Relaxed structures: Sc4GaAl3N8

In Sc4GaAl3N8, one Sc atom in 8 (site 4 of 4) was replaced by Mg or Y. All runs used one cell of 32 atoms, in which the atoms and the lattice relaxed.

Mg substituting for Sc (site 4 of 4) in Sc4GaAl3N8 (Cm), 1 in 8, relaxed in r2SCAN:
32
Lattice="-5.6287 1.6737 0.3478 -0.001 -6.6985 0.0013 -0.0346 -1.6767 10.1975" pbc="T T T"
Al -3.054 -3.339 0.599
Al -3.049 -0.011 0.601
Al -0.362 -5.021 0.815
Al -0.364 -1.677 0.813
N -1.219 -3.349 1.277
N -1.212 0 1.28
N -4.269 -3.345 2.153
N -4.264 -0.006 2.154
Al -4.371 -5.026 3.183
Al -4.369 -1.674 3.188
Sc -1.875 -3.348 3.268
Sc -1.875 -0.003 3.273
N -2.677 -5.022 4.125
N -2.674 -1.678 4.131
N -5.614 -5.032 4.623
N -5.612 -1.671 4.621
Sc -0.536 -5.02 5.475
Sc -0.492 -1.68 5.485
Sc -3.594 -5.002 6.079
Sc -3.575 -1.704 6.084
N -4.431 -3.349 6.98
N -4.325 -0.007 7.025
N -1.812 -5.025 7.058
N -1.775 -1.68 7.058
Sc -1.974 -6.696 8.173
Mg -1.91 -3.355 8.208
Ga -4.869 -3.349 8.853
Ga -4.904 -0.004 8.876
N -0.034 -6.693 9.175
N -5.636 -1.683 9.534
N -3.193 -6.704 9.938
N -3.165 -3.349 9.9

Mg substituting for Sc (site 4 of 4) in Sc4GaAl3N8 (Cm), 1 in 8, relaxed in PBEsol:
32
Lattice="-5.5401 1.6816 0.4117 0.0002 -6.7262 0.0012 -0.1506 -1.6833 10.1811" pbc="T T T"
Al -3.024 -3.353 0.617
Al -3.019 -0.01 0.62
Al -0.376 -5.043 0.815
Al -0.38 -1.683 0.808
N -1.18 -3.363 1.315
N -1.173 0 1.321
N -4.188 -3.359 2.215
N -4.186 -0.005 2.216
Al -4.364 -5.046 3.223
Al -4.358 -1.68 3.23
Sc -1.915 -3.363 3.274
Sc -1.917 -0.001 3.279
N -2.653 -5.042 4.174
N -2.642 -1.686 4.183
N -5.571 -5.05 4.7
N -5.566 -1.677 4.698
Sc -0.607 -5.042 5.461
Sc -0.575 -1.685 5.464
Sc -3.611 -5.022 6.095
Sc -3.596 -1.708 6.1
N -4.395 -3.362 7.02
N -1.832 -5.055 7.076
N -1.799 -1.675 7.077
N -4.3 -0.006 7.059
Sc -2.066 -6.723 8.171
Mg -2.026 -3.367 8.197
Ga -4.927 -3.359 8.872
Ga -4.962 -0.005 8.886
N -5.662 -5.04 9.577
N -5.645 -1.687 9.581
N -3.211 -3.363 9.926
N -3.229 -6.731 9.958

Y substituting for Sc (site 4 of 4) in Sc4GaAl3N8 (Cm), 1 in 8, relaxed in r2SCAN:
32
Lattice="-5.7676 1.6799 0.2701 0.0013 -6.7153 0.0006 0.1074 -1.6797 10.2265" pbc="T T T"
Al -3.119 -3.368 0.624
Al -3.151 0.009 0.607
Al -0.381 -5.043 0.811
Al -0.353 -1.674 0.845
N -1.266 -3.357 1.272
N -1.288 -0.002 1.26
N -4.424 -3.371 2.084
N -4.411 0.012 2.106
Al -4.434 -5.03 3.118
Al -4.433 -1.687 3.107
Sc -1.83 -3.362 3.289
Sc -1.853 0.003 3.274
N -2.741 -5.034 4.041
N -2.738 -1.683 4.035
N -5.701 -5.032 4.542
N -5.693 -1.683 4.557
Sc -0.346 -5.053 5.493
Sc -0.385 -1.663 5.475
Sc -3.566 -5.056 6.015
Sc -3.588 -1.659 6.008
N -4.423 0.005 6.937
N -1.751 -5.109 6.957
N -4.35 -3.361 6.965
N -1.778 -1.599 6.953
Sc -1.808 -6.715 8.195
Y -1.835 -3.351 8.232
Ga -4.797 -6.702 8.875
Ga -4.83 -3.37 8.904
N 0.061 -6.727 9.185
N -5.603 -1.667 9.514
N -3.113 -6.705 9.892
N -3.202 -3.371 9.995

Y substituting for Sc (site 4 of 4) in Sc4GaAl3N8 (Cm), 1 in 8, relaxed in PBEsol:
32
Lattice="-5.6658 1.6858 0.3331 0.0013 -6.739 0.0009 -0.0065 -1.6861 10.2199" pbc="T T T"
Al -3.055 -3.381 0.643
Al -3.099 0.01 0.619
Al -0.372 -5.062 0.811
Al -0.346 -1.679 0.85
N -1.207 -3.37 1.305
N -1.236 -0.002 1.289
N -4.308 -3.384 2.152
N -4.296 0.012 2.176
Al -4.39 -5.048 3.175
Al -4.393 -1.693 3.16
Sc -1.86 -3.373 3.291
Sc -1.885 0.002 3.272
N -2.683 -5.052 4.115
N -2.686 -1.689 4.105
N -5.641 -5.051 4.618
N -5.637 -1.688 4.63
Sc -0.466 -5.071 5.47
Sc -0.496 -1.669 5.457
Sc -3.61 -5.071 6.039
Sc -3.629 -1.667 6.033
N -1.804 -5.125 6.986
N -4.356 -3.372 7.001
N -1.826 -1.608 6.98
N -4.415 0.004 6.98
Sc -1.909 -6.739 8.189
Y -1.92 -3.364 8.229
Ga -4.833 -6.722 8.903
Ga -4.866 -3.386 8.927
N -0.041 -6.751 9.177
N -5.589 -1.674 9.575
N -3.144 -6.727 9.922
N -3.231 -3.386 10.023
